Relaxed structures: GaSe

One point defect at a time was put into a sheet of GaSe: Ga vacancy; Se vacancy. The perfect cell has 36 atoms. Its lattice was held, and the atoms relaxed.

A neutral Ga vacancy in a sheet of GaSe, 36-atom cell, spin-polarized, relaxed in PBE (GPAW):
35
Lattice="11.4599 0 0 -5.73 9.9246 0 0 0 17.8169" pbc="T T F"
Se 3.82 2.205 6.531
Se 7.64 2.205 6.531
Se -1.9 5.519 6.511
Se 1.9 5.519 6.511
Se 5.73 5.514 6.531
Se 0 8.811 6.511
Se 0 1.966 6.963
Se -4.028 8.942 6.963
Se 4.028 8.942 6.963
Ga 3.838 0 7.709
Ga 7.622 0 7.709
Ga -1.919 3.324 7.709
Ga 1.919 3.324 7.709
Ga 5.73 3.308 7.697
Ga -3.811 6.601 7.709
Ga 0 6.616 7.695
Ga 3.811 6.601 7.709
Ga 0 0 8.944
Ga 3.838 0 10.179
Ga 7.622 0 10.179
Ga -1.919 3.324 10.179
Ga 1.919 3.324 10.179
Ga 5.73 3.308 10.19
Ga -3.811 6.601 10.179
Ga 0 6.616 10.193
Ga 3.811 6.601 10.179
Se 0 1.966 10.924
Se -4.028 8.942 10.924
Se 4.028 8.942 10.924
Se 3.82 2.205 11.357
Se 7.64 2.205 11.357
Se -1.9 5.519 11.377
Se 1.9 5.519 11.377
Se 5.73 5.514 11.357
Se 0 8.811 11.377
